Computed properties of In3Al2As2Sb3 (Imm2)

The starting structure is that of InSb (F-43m), with 2/5 of the In replaced by Al and 2/5 of the Sb replaced by As in one ordered arrangement.

Method
We optimised the atoms and lattice with plane-wave PBE in VASP, keeping the symmetry. For comparison we relaxed it with the machine-learned potential SevenNet-l3i5.

Computing times, on virtual CPUs of a shared server
Method | k-points | One run
PBE (VASP) | 6×6×6 | 5.4 min on 1 CPU
SevenNet-l3i5 | n/a | under 1 s on 1 CPU
One run is the wall time to compute the 10-atom cell from scratch, at fixed geometry with those k-points, plus any analysis of its bands, orbitals and charges, which differs between methods.

Structure
The crystal is orthorhombic, Imm2 (No. 44), with a = 4.437 Å, b = 4.458 Å, c = 31.442 Å. Its sites are Al 2a (0, 0, 0.0018), 2a (0, 0, 0.4039); As 2b (1/2, 0, 0.2512), 2b (1/2, 0, 0.0429); In 2a (0, 0, 0.5919), 2a (0, 0, 0.2025), 2a (0, 0, 0.7996); Sb 2b (0, 1/2, 0.1474), 2b (0, 1/2, 0.3556), 2b (1/2, 0, 0.4532). In has 2 As at 2.70 to 2.71 and 2 Sb at 2.82 to 2.83 Å.

Stability
At 0 K, PBE finds no imaginary vibration at the zone centre.

Properties
Property | Method and value
Formation energy (eV/atom) | PBE gives −0.178, SevenNet-l3i5 gives −0.195
Volume per atom (Å³) | PBE gives 31.09, SevenNet-l3i5 gives 31.18
Bulk modulus (GPa) | PBE gives 46, SevenNet-l3i5 gives 46
Highest TO phonon at Γ (cm⁻¹) | PBE gives 318, SevenNet-l3i5 gives 302

It has no band gap in PBE.